Crystal record: Sc2ZrO (Cmmm)

The starting structure is a calculated one, made by putting other elements into a structure from the Materials Project or the Crystallography Open Database and relaxing it with the learned potential PET-OMat.

r2SCAN: meta-GGA DFT, gave the structure
HSE06: hybrid DFT, relaxed for itself

Computing times, on virtual CPUs of a shared AMD EPYC server
Method | k-points | One run
r2SCAN | 9×9×12 | 51 s on 1 CPU
r2SCAN+rVV10 | 9×9×12 | 30 s on 1 CPU
HISS | 7×7×10 | 58 s on 2 CPUs
HSE06 | 7×7×10 | 52 s on 2 CPUs
One run is the wall time to compute the 4-atom cell from scratch, at fixed geometry with those k-points, plus any analysis of its bands, orbitals and charges, which differs between methods.

The plasma energy is the unscreened one, from the bands' slopes on the Fermi surface, which was sampled on a fine grid of its own, and not on the k-mesh. It is not the plasmon's energy, which is shifted by transitions between bands. Among metals that have been measured, Drude fits to optical data mostly come within 10% of such values for simple and noble metals. They are up to about 40% lower for transition metals and their compounds, and lower still for strongly correlated ones. The mean over directions is a root mean square. The product ρλ of resistivity and mean free path follows from the Fermi surface alone, which was sampled on a fine grid of its own, and not on the k-mesh. It assumes one mean free path λ for all electrons, and gives neither ρ nor λ by itself. The smaller it is, the less resistivity a thin film's or wire's surfaces add. As a guide to real films it is rough: among metals that have been measured, fits to resistivity against thickness match it for some, and are larger for most, at times tenfold. The mean over directions is a harmonic one. HSE06 tends to make a metal's bands too wide and its moments too large, so a GGA is often nearer to measurement.

The crystal is orthorhombic (Cmmm). Its primitive cell in fractional coordinates:
a, b, c = 5.159, 5.159, 3.19 Å; α, β, γ = 90°, 90°, 123.99°
O 0 0 0.5
Sc 0.8393 0.1607 0
Sc 0.1607 0.8393 0
Zr 0.5 0.5 0.5

Property | r2SCAN | HSE06
Formation energy (eV/atom) | −1.596 | −1.520
Volume per atom (Å³) | 17.60 | 17.69
Drude plasma energy (mean over directions), in eV | 3.92 | n/a
Resistivity times mean free path, ρλ (mean over directions), in 10⁻¹⁶ Ω m² | 11.6 | n/a

It has no band gap in r2SCAN, and the states at the Fermi level are mainly Sc d and Zr d. It has none in HISS or HSE06 either.

At 0 K, the machine-learned potential SevenNet-0 finds it unstable, with imaginary vibration in a supercell of 64 atoms (down to 157i cm⁻¹).